Relaxed structures: Mg5Sc3

In Mg5Sc3, every Sc atom was replaced by Y, Zr or Hf. Each began in the structure of Mg5Sc3, and the atoms and the lattice relaxed within its symmetry.

Mg5Sc3 (I4/mmm), relaxed in PBEsol (our DFT code):
{"group": "I4/mmm", "cell": {"a": 5.021, "c": 14.218}, "sites": [["Mg", "2b", 0, 0, 0.5], ["Mg", "8g", 0, 0.5, 0.1239], ["Sc", "2a", 0, 0, 0], ["Sc", "4e", 0, 0, 0.253]]}

Mg5Sc3 (I4/mmm), relaxed in SOGGA11 (VASP):
{"group": "I4/mmm", "cell": {"a": 5.183, "c": 14.667}, "sites": [["Mg", "2b", 0, 0, 0.5], ["Mg", "8g", 0, 0.5, 0.1239], ["Sc", "2a", 0, 0, 0], ["Sc", "4e", 0, 0, 0.2519]]}

Mg5Sc3 (I4/mmm), relaxed in HSE06 (our DFT code):
{"group": "I4/mmm", "cell": {"a": 5.096, "c": 14.185}, "sites": [["Mg", "2b", 0, 0, 0.5], ["Mg", "8g", 0, 0.5, 0.1238], ["Sc", "2a", 0, 0, 0], ["Sc", "4e", 0, 0, 0.2526]]}

Mg5Y3 (I4/mmm), relaxed in PBEsol (our DFT code):
{"group": "I4/mmm", "cell": {"a": 5.202, "c": 15.013}, "sites": [["Mg", "2b", 0, 0, 0.5], ["Mg", "8g", 0, 0.5, 0.1196], ["Y", "2a", 0, 0, 0], ["Y", "4e", 0, 0, 0.2571]]}

Mg5Y3 (I4/mmm), relaxed in SOGGA11 (VASP):
{"group": "I4/mmm", "cell": {"a": 5.38, "c": 15.452}, "sites": [["Mg", "2b", 0, 0, 0.5], ["Mg", "8g", 0, 0.5, 0.1195], ["Y", "2a", 0, 0, 0], ["Y", "4e", 0, 0, 0.2559]]}

Mg5Y3 (I4/mmm), relaxed in HSE06 (our DFT code):
{"group": "I4/mmm", "cell": {"a": 5.229, "c": 15.364}, "sites": [["Mg", "2b", 0, 0, 0.5], ["Mg", "8g", 0, 0.5, 0.1182], ["Y", "2a", 0, 0, 0], ["Y", "4e", 0, 0, 0.2571]]}

Mg5Zr3 (I4/mmm), unstable to distortion according to a learned potential, relaxed in PBEsol (our DFT code):
{"group": "I4/mmm", "cell": {"a": 4.3, "c": 18.638}, "sites": [["Mg", "2b", 0, 0, 0.5], ["Mg", "8g", 0, 0.5, 0.1229], ["Zr", "2a", 0, 0, 0], ["Zr", "4e", 0, 0, 0.2411]]}

Mg5Zr3 (I4/mmm), unstable to distortion according to a learned potential, relaxed in SOGGA11 (VASP):
{"group": "I4/mmm", "cell": {"a": 4.418, "c": 19.043}, "sites": [["Mg", "2b", 0, 0, 0.5], ["Mg", "8g", 0, 0.5, 0.1233], ["Zr", "2a", 0, 0, 0], ["Zr", "4e", 0, 0, 0.2416]]}

Mg5Zr3 (I4/mmm), unstable to distortion according to a learned potential, relaxed in HSE06 (our DFT code):
{"group": "I4/mmm", "cell": {"a": 4.306, "c": 19.069}, "sites": [["Mg", "2b", 0, 0, 0.5], ["Mg", "8g", 0, 0.5, 0.1234], ["Zr", "2a", 0, 0, 0], ["Zr", "4e", 0, 0, 0.2379]]}

Mg5Hf3 (I4/mmm), unstable to distortion according to a learned potential, relaxed in PBEsol (our DFT code):
{"group": "I4/mmm", "cell": {"a": 4.314, "c": 18.194}, "sites": [["Hf", "2a", 0, 0, 0], ["Hf", "4e", 0, 0, 0.2434], ["Mg", "2b", 0, 0, 0.5], ["Mg", "8g", 0, 0.5, 0.1241]]}

Mg5Hf3 (I4/mmm), unstable to distortion according to a learned potential, relaxed in SOGGA11 (VASP):
{"group": "I4/mmm", "cell": {"a": 4.458, "c": 18.551}, "sites": [["Hf", "2a", 0, 0, 0], ["Hf", "4e", 0, 0, 0.2439], ["Mg", "2b", 0, 0, 0.5], ["Mg", "8g", 0, 0.5, 0.1246]]}

Mg5Hf3 (I4/mmm), unstable to distortion according to a learned potential, relaxed in HSE06 (our DFT code):
{"group": "I4/mmm", "cell": {"a": 4.304, "c": 18.842}, "sites": [["Hf", "2a", 0, 0, 0], ["Hf", "4e", 0, 0, 0.2403], ["Mg", "2b", 0, 0, 0.5], ["Mg", "8g", 0, 0.5, 0.1244]]}

Mg5Y3 (I4/mmm), held on the lattice of Mg5Sc3, relaxed in r2SCAN (our DFT code):
{"group": "I4/mmm", "cell": {"a": 5.063, "c": 14.32}, "sites": [["Mg", "2b", 0, 0, 0.5], ["Mg", "8g", 0, 0.5, 0.1184], ["Y", "2a", 0, 0, 0], ["Y", "4e", 0, 0, 0.2597]]}

Mg5Y3 (I4/mmm), held on the lattice of Mg5Sc3, relaxed in PBEsol (our DFT code):
{"group": "I4/mmm", "cell": {"a": 5.021, "c": 14.218}, "sites": [["Mg", "2b", 0, 0, 0.5], ["Mg", "8g", 0, 0.5, 0.1195], ["Y", "2a", 0, 0, 0], ["Y", "4e", 0, 0, 0.2587]]}

Mg5Y3 (I4/mmm), held on the lattice of Mg5Sc3, relaxed in SOGGA11 (VASP):
{"group": "I4/mmm", "cell": {"a": 5.184, "c": 14.667}, "sites": [["Mg", "2b", 0, 0, 0.5], ["Mg", "8g", 0, 0.5, 0.1192], ["Y", "2a", 0, 0, 0], ["Y", "4e", 0, 0, 0.2579]]}

Mg5Y3 (I4/mmm), held on the lattice of Mg5Sc3, relaxed in HSE06 (our DFT code):
{"group": "I4/mmm", "cell": {"a": 5.097, "c": 14.178}, "sites": [["Mg", "2b", 0, 0, 0.5], ["Mg", "8g", 0, 0.5, 0.1189], ["Y", "2a", 0, 0, 0], ["Y", "4e", 0, 0, 0.2599]]}
